Computed properties of SrSn2Se3 (P-3m1)

SrSn2Se3 was modelled from CaSn2Se3 (P-3m1) by replacing Ca by Sr.

Method
The geometry is from PBEsol (VASP, 450 eV cutoff) under symmetry constraints. Single-point runs followed with the hybrid HSE06 (VASP).

Computing times, on virtual CPUs of a shared AMD EPYC server
Method | k-points | One run
PBEsol (VASP) | 11×11×4 | 2.4 min on 1 CPU
r2SCAN (VASP) | 11×11×4 | 5.4 min on 1 CPU
TASK (VASP) | 11×11×4 | 34 min on 1 CPU
HSE03 (VASP) | 6×6×2 | 12 min on 8 CPUs
HSE06 (VASP) | 10×10×4 | 34 min on 16 CPUs
One run is the wall time to compute the 6-atom cell from scratch, at fixed geometry with those k-points, plus any analysis of its bands, orbitals and charges, which differs between methods. HSE06 (VASP) takes its exact exchange from every second k-point along each axis.

For the thermal conductivity, force constants were fitted to randomly displaced supercells, with k-meshes of their own, for the phonons' Boltzmann equation with three-phonon, four-phonon and isotope scattering. The crystal is perfect, ordered and at its 0 K volume, and conduction and scattering by electrons are left out. With PBEsol, half of about 90 measured crystals came within a fifth and nine in ten within a factor of 1.7, not counting the softest and most anharmonic, for which no value is given. Heat that tunnels between modes is added, by Wigner's formula. Where vibrations are sensitive to thermal motion, as here, PBEsol has typically come out a sixth too low. A learned potential lacks long-range dipole forces, and is typically 10 to 25% from DFT.

Properties
Method | Band gap (eV) | Formation energy (eV/atom) | Volume per atom (Å³) | Mean lattice thermal conductivity at 300 K (W/(m K))
PBEsol | 0.29 | −0.945 | 27.90 | 1.48
HSE06 | 0.76 | n/a | n/a | n/a

The PBEsol gap is so narrow that the bands may be crossed or inverted. TASK in the program VASP disagrees on the band gap, giving 1.11 eV.

Stability
At 0 K, PBEsol in the program GPAW finds no imaginary vibration at the zone centre, though r2SCAN in the program VASP finds a vibration that is very soft or unstable.

Structure
The crystal is trigonal (P-3m1). Its primitive cell in extended XYZ format, in Å:
6
Lattice="4.2842 0 0 -2.1421 3.7102 0 0 0 10.5324" pbc="T T T"
Sr 0 0 0
Se 0 0 5.266
Se 0 2.473 8.704
Se 2.142 1.237 1.828
Sn 0 2.473 3.567
Sn 2.142 1.237 6.965